Crystal record: KTlAu2I4 (I222)

KTlAu2I4 was derived from RbTlAu2I4 (I222) by replacing Rb by K.

How was it computed?
We optimised the atoms and lattice with plane-wave HSE06 in VASP, keeping the symmetry. For comparison we relaxed it with r2SCAN (VASP) and the machine-learned potential PET-OMAD-S.

Computing times, on virtual CPUs of a shared Intel Xeon server
Method | k-points | One run
HSE06 (VASP) | 3×3×3 | 4.7 min on 12 CPUs
r2SCAN (VASP) | 5×5×5 | 3.3 min on 4 CPUs
TPSS (VASP) | 5×5×5 | 9.3 min on 1 CPU
LC-ωPBE (VASP) | 2×2×2 | 3.3 min on 16 CPUs
PET-OMAD-S | n/a | under 1 s on 1 CPU
One run is the wall time to compute the 8-atom cell from scratch, at fixed geometry with those k-points, plus any analysis of its bands, orbitals and charges, which differs between methods. Semilocal runs correct the energies, forces and stresses of HSE06 (VASP) and LC-ωPBE (VASP) for a coarse k-mesh, and a single run's time leaves them out.

Spin-orbit coupling is left out of the properties listed below, though the crystal holds I and Tl. The formation energy's elemental references include the I2 molecule.

Where are the atoms?
The crystal is orthorhombic (I222). Its primitive cell in fractional coordinates:
a, b, c = 7.587, 7.587, 7.587 Å; α, β, γ = 111.38°, 110.54°, 106.53°
K 0 0 0
I 0.0893 0.0114 0.5038
I 0.5075 0.5855 0.4962
I 0.9107 0.4145 0.9221
I 0.4925 0.9886 0.0779
Au 0.6741 0.1741 0.5
Au 0.3259 0.8259 0.5
Tl 0.5 0.5 0

K has 4 I at 3.60 Å; Tl has 4 I at 3.56 Å.

What does the calculation predict?
Property | HSE06 | r2SCAN | PET-OMAD-S
Band gap (eV) | 3.55 | 2.68 | n/a
Formation energy (eV/atom) | −0.726 | −0.773 | −0.608
Volume per atom (Å³) | 41.94 | 39.47 | 36.54
Harmonic-mean hole mass (m_e) | n/a | 1.91 | n/a

LC-ωPBE typically makes a semiconductor's gap 4.5 eV too wide. The hybrid LC-ωPBE in the program VASP disagrees on the band gap, giving 8.04 eV. Local-orbital LDA in the program SIESTA disagrees on the harmonic-mean hole mass, giving 3.28 m_e.

What is known of its stability?
At 0 K, PET-OMAD-S finds almost no stiffness against one strain.